Relaxed structures from a DFT study of P on N's site in Si2ON2 (Cmc21)

They can include metastable forms and reference structures, such as a clean host or a free molecule. Learned potentials proposed many of the starting structures, and made any amorphous part.

A periodic cell (N31O16PSi32), relaxed in r2SCAN:
80
Lattice="8.8846 -5.5009 0 -8.8846 -5.5009 0 0 -5.5009 -9.712" pbc="T T T"
Si -2.827 -12.956 -9.677
Si -1.57 -10.19 -9.696
Si 7.346 -10.199 -9.706
Si -2.841 -7.433 -9.706
O 0.037 -15.34 -9.559
O 4.483 -12.534 -9.509
O 0.001 -9.83 -9.476
O -4.4 -12.611 -9.448
N 2.605 -14.397 -9.081
N -6.945 -11.699 -9.033
N 1.975 -11.65 -8.993
N 2.526 -8.911 -8.978
N -2.443 -14.464 -8.92
N -1.899 -11.709 -8.932
N 6.949 -11.692 -8.934
N -2.509 -8.953 -8.937
Si -5.941 -8.948 -7.392
Si 1.418 -6.479 -7.405
Si -1.511 -11.86 -7.263
Si 1.638 -11.766 -7.311
Si -2.883 -9.137 -7.266
Si 2.919 -9.038 -7.303
Si -1.608 -6.43 -7.263
Si 6.081 -9.124 -7.248
O -0.098 -7.05 -7.16
O 0.077 -12.137 -7.026
O -4.462 -9.506 -7.035
O 4.485 -9.384 -7.028
P -7.723 -9.945 -6.753
N 2.679 -12.93 -6.584
N 1.953 -10.248 -6.558
N 2.517 -7.514 -6.567
N -2.412 -13.119 -6.501
N -1.936 -10.359 -6.511
N -2.594 -7.615 -6.502
N -1.899 -4.898 -6.467
Si 1.585 -10.133 -4.883
Si -5.997 -7.394 -4.872
Si 2.866 -7.361 -4.886
Si -1.558 -10.207 -4.84
Si -2.892 -7.478 -4.816
Si 6.013 -7.439 -4.85
Si -1.63 -4.719 -4.761
O 4.447 -7.038 -4.665
Si 1.408 -4.601 -4.668
O 0.009 -9.844 -4.614
O -4.441 -7.14 -4.503
O -0.138 -4.371 -4.179
N -1.918 -11.724 -4.088
N 1.96 -11.649 -4.139
N -2.493 -8.984 -4.08
N 6.288 -8.967 -4.092
N -6.421 -8.884 -4.091
N 2.512 -8.886 -4.137
N -1.972 -6.247 -4.059
N 1.929 -6.147 -4.104
Si 2.877 -9.04 -2.462
Si -7.281 -6.308 -2.46
Si -2.857 -9.123 -2.406
Si -1.574 -6.368 -2.393
Si 7.345 -6.363 -2.419
Si 1.565 -6.301 -2.431
Si -2.881 -3.601 -2.402
Si 2.891 -3.552 -2.434
O 0.04 -12.161 -2.194
O -4.437 -9.431 -2.187
O 0.007 -6.659 -2.152
O 4.43 -9.378 -2.15
N -1.948 -10.369 -1.656
N 1.962 -10.292 -1.728
N 6.442 -7.61 -1.655
N -6.327 -7.534 -1.705
N 2.529 -7.519 -1.724
N 1.937 -4.781 -1.691
N -2.468 -7.626 -1.636
N -1.981 -4.861 -1.646
Si 2.918 -7.363 -0.068
Si -7.265 -4.654 -0.052
Si 1.577 -4.638 -0.017
Si 2.917 -1.91 -0.034

A periodic cell (N31O16PSi32, charge +2), relaxed in r2SCAN:
80
Lattice="8.8846 -5.5009 0 -8.8846 -5.5009 0 0 -5.5009 -9.712" pbc="T T T"
Si -2.834 -12.941 -9.679
Si -1.562 -10.181 -9.705
Si 7.373 -10.157 -9.702
Si -2.806 -7.394 -9.685
O 0.075 -15.32 -9.517
O 4.499 -12.534 -9.452
O -4.411 -12.638 -9.411
O 0.016 -9.88 -9.441
N 2.689 -14.469 -9.172
N -6.9 -11.689 -9.031
N 1.971 -11.734 -8.996
N 2.508 -8.957 -8.975
N -2.425 -14.435 -8.91
N -1.947 -11.675 -8.932
N 7.021 -11.665 -8.912
N -2.449 -8.913 -8.942
Si -5.796 -9.104 -7.554
Si 1.528 -11.848 -7.356
Si 1.578 -6.515 -7.448
Si -1.589 -11.834 -7.265
Si -2.738 -9.076 -7.275
Si 2.92 -9.137 -7.318
Si 6.046 -9.063 -7.247
Si -1.568 -6.264 -7.233
O -0.008 -12.186 -7.041
O -4.347 -9.428 -7.024
O 4.475 -9.43 -7.047
O 0.077 -6.397 -6.948
P -7.822 -9.372 -6.688
N 1.998 -10.398 -6.56
N -6.568 -7.819 -6.568
N 2.514 -7.586 -6.566
N -2.515 -13.054 -6.496
N -1.887 -10.324 -6.502
N -2.377 -7.58 -6.505
N 6.944 -10.293 -6.435
Si 1.604 -10.216 -4.879
Si -2.861 -7.462 -4.851
Si 2.851 -7.409 -4.864
Si -1.54 -10.188 -4.823
Si -6.033 -7.52 -4.849
Si 5.97 -7.39 -4.827
O -4.469 -7.191 -4.848
Si -1.698 -4.668 -4.731
O 0.043 -9.873 -4.614
O 4.398 -6.997 -4.636
Si 1.367 -4.613 -4.629
N 1.952 -11.75 -4.154
N 2.545 -8.957 -4.163
N 1.849 -6.196 -4.156
O -0.174 -4.378 -4.188
N -1.937 -11.69 -4.077
N -2.48 -8.949 -4.077
N 6.259 -8.907 -4.063
N -6.393 -8.976 -4.042
N -2.067 -6.194 -4.042
Si 2.893 -9.095 -2.482
Si -7.3 -6.38 -2.469
Si 1.526 -6.354 -2.453
Si -2.838 -9.107 -2.399
Si -1.608 -6.343 -2.392
Si 7.34 -6.346 -2.413
Si -2.89 -3.566 -2.374
Si 2.915 -3.626 -2.388
O 0.026 -12.21 -2.191
O -4.409 -9.462 -2.156
O -0.03 -6.684 -2.174
O 4.433 -9.407 -2.113
N 1.949 -10.348 -1.772
N 2.525 -7.561 -1.761
N -6.338 -7.59 -1.693
N 1.942 -4.854 -1.685
N -1.896 -10.334 -1.65
N -2.503 -7.597 -1.636
N 6.412 -7.564 -1.639
N -1.958 -4.823 -1.649
Si 2.96 -7.385 -0.118
Si -7.268 -4.671 -0.118
Si 1.571 -4.701 -0.02
Si 2.937 -1.968 -0.041

A periodic cell (N31O16PSi32, charge -2), relaxed in r2SCAN:
80
Lattice="8.8846 -5.5009 0 -8.8846 -5.5009 0 0 -5.5009 -9.712" pbc="T T T"
Si -2.886 -12.98 -9.656
Si -1.618 -10.225 -9.675
Si -7.302 -10.135 -9.666
Si 2.829 -7.391 -9.662
Si 7.266 -10.257 -9.635
O -4.463 -12.664 -9.453
O -0.037 -9.895 -9.497
Si -3.119 -7.472 -9.525
O -0.025 -15.41 -9.433
N 2.512 -14.32 -9.053
N 1.935 -11.652 -8.967
N -1.958 -11.748 -8.915
N 6.822 -11.729 -8.866
N -6.887 -11.6 -8.85
N -2.501 -9.012 -8.929
N 6.363 -8.983 -8.892
N 2.415 -8.903 -8.934
O -4.194 -7.727 -7.947
Si -5.516 -8.633 -7.543
Si 1.524 -11.845 -7.304
Si 2.788 -9.07 -7.264
Si -1.583 -11.874 -7.237
Si -2.92 -9.126 -7.233
Si 5.956 -9.127 -7.228
Si -1.595 -6.382 -7.224
O -0.015 -12.282 -7.079
O 0.01 -6.53 -7.101
Si 1.609 -6.198 -7.122
O 4.364 -9.415 -7.031
P -4.67 -10.287 -6.561
N 2.426 -13.071 -6.539
N -1.777 -10.357 -6.495
N 6.826 -10.388 -6.461
N 1.848 -10.324 -6.533
N 2.462 -7.577 -6.478
N 6.37 -7.623 -6.467
N -2.256 -7.709 -6.384
Si 1.586 -4.793 -5.028
Si -6.043 -7.511 -4.885
Si -1.555 -10.236 -4.809
Si 1.557 -10.239 -4.838
Si -2.848 -7.524 -4.818
Si 2.872 -7.487 -4.818
Si 6.021 -7.484 -4.786
Si -1.608 -4.737 -4.814
O -4.449 -7.223 -4.669
O -0.01 -4.467 -4.72
O 0.011 -9.934 -4.473
O 4.442 -7.258 -4.498
N 1.972 -11.738 -4.087
N -6.504 -8.982 -4.117
N 2.482 -9.005 -4.106
N 1.957 -6.224 -4.109
N -1.976 -11.732 -4.029
N -2.465 -9.001 -4.016
N 6.427 -8.977 -4.018
N -2.036 -6.22 -4.04
Si 1.486 -6.321 -2.48
Si 2.807 -3.601 -2.452
Si -2.9 -9.154 -2.375
Si 2.812 -9.106 -2.426
Si -7.332 -6.351 -2.415
Si -1.669 -6.37 -2.387
Si 7.263 -6.409 -2.336
Si -2.887 -3.588 -2.344
O -0.017 -12.157 -2.173
O -4.497 -9.412 -2.213
O 4.395 -9.365 -2.171
O -0.081 -6.61 -2.221
N 2.284 -7.622 -1.756
N 1.904 -4.841 -1.678
N -2.009 -10.392 -1.591
N 1.931 -10.358 -1.64
N -6.429 -7.592 -1.638
N -2.519 -7.647 -1.614
N -2.052 -4.899 -1.612
N 6.436 -7.659 -1.542
O 4.338 -6.857 -0.408
Si 2.811 -7.33 -0.165
Si 1.537 -4.658 -0.007

A periodic cell (N31O16PSi32, charge -4), relaxed in r2SCAN:
80
Lattice="8.8846 -5.5009 0 -8.8846 -5.5009 0 0 -5.5009 -9.712" pbc="T T T"
Si -2.884 -12.96 -9.692
Si 2.92 -12.921 -9.67
Si -1.58 -10.192 -9.671
Si 1.593 -10.164 -9.702
Si -2.823 -7.407 -9.7
Si 2.826 -7.385 -9.666
Si 7.487 -10.12 -9.637
O -4.452 -12.588 -9.506
O 4.497 -12.517 -9.498
Si -7.445 -10.099 -9.488
O 0.001 -9.882 -9.448
N -2.546 -14.46 -8.955
N 7.027 -11.704 -8.996
N 2.611 -14.394 -8.913
N -1.952 -11.709 -8.926
N 1.978 -11.657 -8.934
N -2.516 -8.948 -8.942
N 2.493 -8.927 -8.936
N -6.952 -11.693 -8.837
P -8.779 -9.806 -7.669
Si -1.563 -11.834 -7.254
Si 1.614 -11.767 -7.255
Si 6.044 -9.135 -7.263
Si 2.874 -9.033 -7.26
Si -1.383 -6.283 -7.323
Si -2.911 -9.047 -7.25
O 4.445 -9.362 -7.076
Si -6.119 -9.059 -7.14
Si 1.348 -6.334 -7.101
O 0.024 -12.012 -7.007
O -4.469 -9.389 -6.991
O -0.062 -7.257 -7.048
N -2.427 -13.116 -6.499
N 2.582 -12.923 -6.503
N -1.992 -10.333 -6.508
N 1.956 -10.265 -6.49
N 2.543 -7.576 -6.481
N -2.524 -7.545 -6.537
N 6.686 -10.461 -6.386
Si 1.648 -4.827 -5.319
Si -2.881 -7.41 -4.875
Si -1.588 -10.165 -4.844
Si 1.584 -10.149 -4.815
Si 6.103 -7.475 -4.826
Si -6.029 -7.412 -4.812
Si 2.919 -7.449 -4.83
Si -1.516 -4.743 -4.847
O 0.077 -4.508 -4.712
O -0.008 -9.843 -4.612
O 4.525 -7.244 -4.582
O -4.441 -7.081 -4.535
N -1.93 -11.682 -4.081
N -6.455 -8.921 -4.144
N -2.511 -8.934 -4.085
N 6.55 -8.947 -4.05
N 2.126 -6.151 -4.081
N 1.958 -11.644 -4.046
N 2.495 -8.935 -4.024
N -1.932 -6.223 -4.05
Si 1.653 -6.311 -2.462
Si 2.787 -3.552 -2.489
Si -2.909 -9.102 -2.404
Si -1.526 -6.375 -2.404
Si 7.305 -6.281 -2.384
Si -2.781 -3.592 -2.41
Si 2.909 -9.1 -2.344
Si -7.27 -6.253 -2.349
O 0.011 -12.027 -2.186
O 4.522 -9.351 -2.233
O -4.505 -9.311 -2.224
O 0.063 -6.655 -2.227
N 1.946 -4.811 -1.658
N -2.127 -10.376 -1.613
N -6.466 -7.588 -1.629
N -2.46 -7.599 -1.643
N 2.542 -7.556 -1.636
N 6.48 -7.608 -1.649
N -1.918 -4.865 -1.634
N 2.162 -10.375 -1.528
O 0.026 -9.655 -0.635

A periodic cell (N31O16PSi32, charge -3, atomic moments summing to 0.5 μB), relaxed in r2SCAN:
80
Lattice="8.8846 -5.5009 0 -8.8846 -5.5009 0 0 -5.5009 -9.712" pbc="T T T"
Si -7.298 -10.169 -9.656
Si -1.616 -10.226 -9.665
Si 1.55 -10.181 -9.706
Si 2.836 -7.432 -9.705
Si -2.883 -12.99 -9.645
Si 7.274 -10.261 -9.628
O -0.028 -15.393 -9.467
O -4.459 -12.686 -9.455
O -0.029 -9.92 -9.492
Si -3.124 -7.472 -9.503
N 2.553 -14.351 -9.087
N -6.931 -11.693 -8.981
N 1.943 -11.677 -8.961
N -1.959 -11.751 -8.906
N 6.819 -11.726 -8.85
N -2.482 -9.006 -8.916
N 6.368 -8.989 -8.877
N 2.44 -8.932 -8.944
O -4.213 -7.751 -7.959
Si -5.547 -8.692 -7.545
Si 1.542 -11.845 -7.296
Si 2.774 -9.008 -7.259
Si -1.575 -11.871 -7.228
Si -2.932 -9.125 -7.223
Si 5.953 -9.124 -7.211
Si -1.572 -6.378 -7.21
Si 1.608 -6.003 -7.204
O -0.006 -12.273 -7.076
O 0.019 -6.528 -7.089
O 4.356 -9.376 -7.013
N 2.429 -13.084 -6.538
N -1.761 -10.352 -6.49
P -4.643 -10.279 -6.514
N 1.855 -10.307 -6.539
N 6.378 -7.618 -6.455
N 2.449 -7.494 -6.511
N 6.824 -10.384 -6.44
N -2.267 -7.699 -6.38
Si 1.572 -4.798 -4.982
Si -6.045 -7.531 -4.881
Si -1.551 -10.239 -4.805
Si 1.565 -10.234 -4.844
Si -2.853 -7.527 -4.813
Si 5.996 -7.477 -4.78
Si 2.837 -7.449 -4.846
Si -1.616 -4.733 -4.789
O -4.452 -7.229 -4.653
O -0.035 -4.458 -4.62
O 0.015 -9.949 -4.466
O 4.419 -7.244 -4.504
N 1.977 -11.738 -4.1
N -6.507 -8.978 -4.085
N 2.477 -8.987 -4.124
N 1.928 -6.238 -4.059
N -1.986 -11.733 -4.021
N -2.45 -8.999 -4.006
N 6.397 -8.972 -4.011
N -2.049 -6.223 -4.022
Si 2.819 -3.619 -2.45
Si -2.892 -9.165 -2.369
Si 2.794 -9.103 -2.438
Si -7.319 -6.36 -2.424
Si -1.679 -6.372 -2.372
Si 1.475 -6.332 -2.447
Si 7.27 -6.419 -2.331
Si -2.902 -3.585 -2.335
O -0.009 -12.184 -2.19
O -4.484 -9.448 -2.21
O 4.381 -9.358 -2.171
O -0.095 -6.608 -2.17
N 1.916 -10.356 -1.664
N -6.394 -7.608 -1.675
N 2.278 -7.632 -1.738
N 1.912 -4.851 -1.661
N -2.002 -10.403 -1.586
N -2.521 -7.657 -1.604
N -2.07 -4.9 -1.599
N 6.439 -7.664 -1.532
O 4.35 -6.841 -0.414
Si 2.832 -7.35 -0.159

A periodic cell (N31O16PSi32, charge -1, atomic moments summing to 0.4 μB), relaxed in r2SCAN:
80
Lattice="8.8846 -5.5009 0 -8.8846 -5.5009 0 0 -5.5009 -9.712" pbc="T T T"
Si 1.584 -10.125 -9.702
Si 2.889 -7.364 -9.701
O -0.007 -15.337 -9.569
O -4.409 -12.586 -9.474
O 4.485 -12.584 -9.51
O -0.004 -9.855 -9.494
N -2.514 -14.492 -8.984
N 2.531 -14.374 -9.019
N -1.893 -11.739 -8.966
N 6.939 -11.734 -9.016
N -6.957 -11.647 -8.97
N 2.005 -11.625 -8.956
N -2.521 -8.992 -8.974
N 2.471 -8.86 -8.943
Si -1.515 -11.887 -7.295
Si 1.646 -11.764 -7.28
Si -2.907 -9.163 -7.298
Si 6.018 -9.153 -7.299
Si -6.008 -8.998 -7.324
Si 2.849 -8.988 -7.274
Si -1.672 -6.438 -7.327
Si 1.342 -6.417 -7.349
O -0.154 -7.057 -7.224
O -4.482 -9.523 -7.059
O 0.077 -12.134 -7.041
O 4.416 -9.296 -7.039
N -2.407 -13.152 -6.553
N 6.814 -10.463 -6.558
P 1.006 -4.421 -6.605
N 2.673 -12.934 -6.547
N -1.949 -10.384 -6.545
N 1.93 -10.236 -6.531
N -2.607 -7.651 -6.543
N 2.443 -7.474 -6.526
Si -1.583 -10.224 -4.872
Si 1.569 -10.123 -4.857
Si 6.047 -7.508 -4.892
Si -2.845 -7.446 -4.852
Si 2.867 -7.346 -4.863
Si -1.357 -4.724 -4.869
Si -5.947 -7.368 -4.843
O 4.471 -7.126 -4.689
O -0.016 -9.864 -4.612
O -4.388 -7.06 -4.512
Si 1.422 -4.552 -4.541
N 6.404 -9.018 -4.162
N -1.923 -11.748 -4.131
N 1.985 -11.629 -4.111
N -2.517 -8.989 -4.12
N 2.466 -8.861 -4.109
N -1.838 -6.265 -4.123
N -6.332 -8.852 -4.041
N 2.008 -6.111 -4.045
O -0.023 -4.326 -3.808
Si 7.338 -6.38 -2.46
Si -2.837 -3.641 -2.491
Si -2.837 -9.11 -2.439
Si 2.89 -9.038 -2.449
Si -1.512 -6.365 -2.444
Si -7.28 -6.29 -2.438
Si 1.61 -6.288 -2.392
Si 2.925 -3.52 -2.381
O 0.038 -12.144 -2.21
O 4.456 -9.394 -2.244
O -4.406 -9.385 -2.126
O 0.055 -6.663 -2.107
N -1.947 -10.38 -1.707
N 1.97 -10.279 -1.691
N -2.432 -7.617 -1.679
N 6.439 -7.641 -1.712
N -6.347 -7.509 -1.658
N 2.554 -7.526 -1.687
N -1.98 -4.889 -1.674
N 2 -4.775 -1.642
Si -2.84 -7.464 -0.012
Si 2.909 -7.37 -0.025
Si -1.574 -4.72 -0.018
Si 7.308 -4.719 -0.033
Si -7.3 -4.626 -0.019
Si -2.847 -1.98 -0.05

A periodic cell (N31O16PSi32, charge +1, atomic moments summing to 0.6 μB), relaxed in r2SCAN:
80
Lattice="8.8846 -5.5009 0 -8.8846 -5.5009 0 0 -5.5009 -9.712" pbc="T T T"
Si -2.816 -12.941 -9.684
Si -1.568 -10.175 -9.704
Si 7.347 -10.195 -9.697
O 4.465 -12.545 -9.494
O 0.004 -9.804 -9.483
O 0.045 -15.364 -9.44
O -4.388 -12.601 -9.442
N 2.573 -14.39 -9.08
N -6.942 -11.723 -9.054
N 1.96 -11.646 -8.999
N 2.542 -8.915 -8.977
N -2.433 -14.449 -8.927
N -1.892 -11.695 -8.94
N 6.929 -11.687 -8.939
N -2.513 -8.944 -8.939
Si 1.394 -6.623 -7.479
Si -5.902 -8.894 -7.428
Si -1.521 -11.849 -7.269
Si 1.615 -11.761 -7.319
Si -2.874 -9.128 -7.269
Si 2.952 -9.073 -7.306
Si 6.101 -9.107 -7.259
Si -1.621 -6.432 -7.279
O -0.124 -7.098 -7.197
O 0.064 -12.159 -7.026
O -4.464 -9.499 -7.04
O 4.517 -9.423 -7.02
P -7.556 -10.093 -6.693
N 2.642 -12.942 -6.581
N 1.958 -10.258 -6.56
N 2.518 -7.542 -6.575
N -2.425 -13.104 -6.503
N -1.935 -10.348 -6.513
N -2.611 -7.596 -6.506
N -1.798 -4.862 -6.491
Si 1.581 -10.136 -4.884
Si -5.995 -7.383 -4.868
Si 2.857 -7.368 -4.886
Si 5.997 -7.424 -4.851
Si -1.558 -10.201 -4.839
Si -2.889 -7.471 -4.815
Si -1.636 -4.698 -4.756
O 4.429 -7.019 -4.674
O 0.009 -9.842 -4.621
Si 1.39 -4.586 -4.565
O -4.441 -7.133 -4.512
O -0.152 -4.305 -4.176
N -1.924 -11.717 -4.088
N 1.952 -11.652 -4.139
N -2.489 -8.974 -4.08
N 6.259 -8.962 -4.104
N -6.401 -8.885 -4.089
N 2.507 -8.888 -4.137
N -1.965 -6.231 -4.072
N 1.905 -6.153 -4.105
Si 2.868 -9.05 -2.463
Si -7.288 -6.319 -2.46
Si -2.835 -9.118 -2.404
Si -1.58 -6.353 -2.397
Si 7.348 -6.364 -2.42
Si 1.557 -6.31 -2.42
Si -2.899 -3.595 -2.406
Si 2.923 -3.559 -2.426
O 0.039 -12.189 -2.192
O -4.413 -9.447 -2.176
O -0.001 -6.65 -2.15
O 4.417 -9.39 -2.14
N -1.903 -10.354 -1.654
N 1.934 -10.294 -1.727
N 6.419 -7.599 -1.663
N -6.307 -7.536 -1.716
N 2.524 -7.526 -1.73
N -1.982 -4.846 -1.654
N 1.942 -4.781 -1.7
N -2.47 -7.613 -1.643
Si 2.903 -7.353 -0.078
Si -7.272 -4.669 -0.054
Si 2.945 -1.923 -0.051
Si 1.573 -4.63 -0.024
Si -2.857 -1.929 -0.001

A periodic cell (N31O16PSi32, charge +2), relaxed in r2SCAN:
80
Lattice="8.8846 -5.5009 0 -8.8846 -5.5009 0 0 -5.5009 -9.712" pbc="T T T"
Si 2.865 -12.849 -9.708
Si -1.571 -10.202 -9.7
Si -7.327 -10.145 -9.695
Si 1.556 -10.098 -9.694
Si 2.918 -7.364 -9.678
O -0.023 -15.372 -9.475
O -0.016 -9.788 -9.451
O -4.396 -12.555 -9.445
O 4.436 -12.612 -9.428
N -2.519 -14.48 -8.984
N -1.872 -11.733 -8.959
N 6.908 -11.742 -8.999
N -2.582 -9.006 -8.952
N 2.46 -14.365 -8.937
N -6.952 -11.651 -8.905
N 1.954 -11.608 -8.945
N 2.501 -8.868 -8.931
Si -1.53 -11.873 -7.285
Si 1.59 -11.718 -7.268
Si -2.959 -9.18 -7.276
Si 6.025 -9.123 -7.32
Si 2.892 -9.044 -7.267
Si -5.974 -8.822 -7.303
Si 1.33 -6.575 -7.345
Si -1.69 -6.497 -7.343
O -0.179 -7.117 -7.153
O 0.053 -12.154 -6.989
O -4.571 -9.532 -6.974
O 4.454 -9.395 -7
P 0.898 -4.467 -6.698
N -1.931 -4.929 -6.594
N -2.402 -13.158 -6.538
N 2.647 -12.87 -6.498
N -1.997 -10.385 -6.523
N 1.911 -10.224 -6.506
N -2.678 -7.639 -6.536
N 2.488 -7.519 -6.51
O 0.167 -4.38 -5.061
Si -1.6 -10.21 -4.853
Si 6.094 -7.482 -4.876
Si 2.925 -7.444 -4.851
Si -1.611 -4.765 -4.927
Si 1.528 -10.111 -4.832
Si -2.871 -7.464 -4.836
Si -5.941 -7.274 -4.796
Si 1.855 -4.642 -4.719
O -0.045 -9.82 -4.609
O 4.51 -7.21 -4.65
O -4.384 -6.988 -4.475
N -1.912 -11.733 -4.105
N 1.941 -11.612 -4.069
N -2.551 -8.983 -4.103
N 6.52 -8.993 -4.109
N 2.455 -8.887 -4.067
N -1.823 -6.25 -4.135
N 2.099 -6.144 -4.053
N -6.302 -8.818 -4.04
Si -2.85 -9.109 -2.415
Si 2.896 -9.063 -2.414
Si -1.517 -6.367 -2.423
Si 7.326 -6.37 -2.427
Si -7.309 -6.284 -2.393
Si 1.634 -6.295 -2.382
Si -2.831 -3.634 -2.439
O 4.468 -9.434 -2.266
Si 2.922 -3.51 -2.338
O 0.018 -12.167 -2.158
O 0.068 -6.649 -2.224
O -4.42 -9.397 -2.102
N -1.942 -10.365 -1.688
N -2.446 -7.6 -1.679
N 6.393 -7.624 -1.688
N 2.555 -7.537 -1.66
N -1.918 -4.867 -1.672
N 1.943 -4.758 -1.66
N 1.964 -10.282 -1.634
N -6.354 -7.502 -1.634
Si -2.835 -7.443 -0.006
Si 7.29 -4.724 -0.019
Si -2.899 -1.985 -0.026

A periodic cell (N63O32PSi64), relaxed in r2SCAN:
160
Lattice="-8.8846 0 9.712 8.8846 0 9.712 -8.8846 11.0019 0" pbc="T T T"
N -6.376 7.588 0.733
Si -7.473 10.027 2.308
Si -2.822 1.896 2.446
Si -1.538 4.657 2.433
Si -6.002 7.446 2.409
O -8.997 9.478 2.528
O -4.437 7.114 2.675
P 1.179 1.062 2.951
N -6.399 8.968 3.148
N -1.893 0.634 3.224
N -2.451 3.408 3.196
N -6.947 6.217 3.157
Si -6.011 3.612 4.835
Si -7.319 6.37 4.829
Si -6.036 9.132 4.828
Si -1.618 0.8 4.932
Si -2.879 3.577 4.855
Si -1.584 6.324 4.857
Si 1.43 0.898 5.049
O -4.442 3.954 5.073
O -8.894 6.682 5.085
O -4.453 9.433 5.061
O -0.123 1.136 5.517
N -6.375 2.094 5.581
N -2.586 2.052 5.605
N 2.476 2.125 5.636
N -1.941 4.81 5.611
N -6.95 4.856 5.571
N -6.395 7.615 5.585
N -2.518 7.567 5.601
N -10.863 10.275 5.631
N -6.951 10.354 5.629
Si -7.315 4.712 7.243
Si -2.884 1.922 7.293
Si -6.013 1.955 7.256
Si 2.886 1.959 7.298
Si -1.562 4.67 7.28
Si 1.583 4.692 7.268
Si -11.762 7.408 7.288
Si -2.875 7.42 7.277
Si -6.018 7.455 7.257
Si -10.462 10.158 7.298
Si -7.316 10.19 7.301
Si -1.57 10.168 7.278
O 4.45 1.607 7.531
O -8.875 4.359 7.517
O 0.015 4.354 7.516
O -4.451 7.108 7.514
O -4.454 1.62 7.552
O -8.885 9.85 7.556
N -6.936 0.706 7.993
N -1.97 0.668 8.045
N 1.941 0.714 8.034
N -2.474 3.424 8.039
N -6.359 3.489 7.973
N 2.522 3.47 8.043
N -10.836 6.169 8.041
N -6.958 6.222 8.004
N -1.948 6.179 8.034
N 1.934 6.206 8.02
N -11.379 8.911 8.047
N -2.495 8.927 8.034
N -6.373 8.958 8.03
Si -5.978 3.643 9.634
Si -1.574 0.829 9.709
Si 7.33 0.827 9.703
Si -7.28 0.851 9.669
Si 1.574 0.857 9.708
Si -11.731 3.571 9.725
Si -2.849 3.591 9.707
Si 2.889 3.604 9.715
Si -10.456 6.324 9.712
Si -1.569 6.338 9.708
Si 1.572 6.349 9.695
Si -7.317 6.361 9.681
Si -14.882 9.085 9.665
Si -11.748 9.073 9.716
Si -6.013 9.102 9.701
Si -2.871 9.084 9.705
O -8.862 1.175 9.87
O -4.413 3.978 9.921
O -8.888 6.674 9.943
O 0.001 6.676 9.945
O -13.318 9.416 9.945
O -0.002 1.171 9.951
O 4.466 3.906 9.97
O -4.441 9.416 9.95
N -6.282 2.11 10.344
N -6.927 4.852 10.426
N -6.396 7.598 10.447
N -15.856 10.298 10.385
N -2.502 2.074 10.464
N 2.516 2.088 10.459
N 6.421 2.064 10.483
N -10.801 4.812 10.473
N -1.916 4.823 10.465
N 1.952 4.843 10.454
N -11.385 7.561 10.469
N -2.51 7.57 10.466
N -10.82 10.317 10.466
N -6.939 10.345 10.453
N -1.966 10.335 10.468
Si -5.934 2.063 12.034
Si -2.855 1.918 12.139
Si 2.903 1.941 12.13
Si -7.281 4.729 12.107
Si -1.563 4.673 12.14
Si 1.582 4.696 12.126
Si -11.743 7.415 12.142
Si -2.904 7.402 12.136
Si -6.029 7.452 12.119
Si -1.62 10.102 12.139
Si -10.444 10.172 12.138
Si -7.301 10.201 12.126
O -4.433 1.57 12.387
O 4.476 1.597 12.387
O -8.841 4.35 12.379
O 0.013 4.359 12.388
O -4.473 7.055 12.361
O -8.869 9.862 12.381
N -6.232 3.576 12.839
N -1.936 0.679 12.893
N 1.955 0.71 12.877
N -2.493 3.429 12.894
N 2.522 3.459 12.871
N -10.825 6.166 12.894
N -6.99 6.245 12.868
N -1.955 6.179 12.892
N -11.366 8.927 12.891
N -2.607 8.922 12.899
N -6.364 8.966 12.875
Si 1.576 0.852 14.548
Si -7.333 6.349 14.548
Si -1.565 0.824 14.566
Si -5.99 3.612 14.55
Si -2.855 3.574 14.572
Si -1.577 6.328 14.563
Si -11.763 9.082 14.558
Si -6.033 9.095 14.556
Si -2.914 9.054 14.582
O 0.003 1.171 14.799
O -8.901 6.661 14.823
O -4.421 3.897 14.855
O -4.471 9.407 14.855
N -2.492 2.062 15.322
N -6.934 4.843 15.3
N -1.925 4.812 15.319
N -2.523 7.546 15.323
N -6.402 7.583 15.3
N -10.825 10.314 15.316
N -6.958 10.338 15.296
Si -2.86 1.919 16.996
Si -1.566 4.666 16.995
Si -6.017 7.434 16.968
Si -7.313 10.192 16.972
O -4.452 7.087 17.232
O -8.88 9.851 17.231
N -1.949 0.67 17.747
N -6.364 8.951 17.706
N -2.48 3.422 17.759
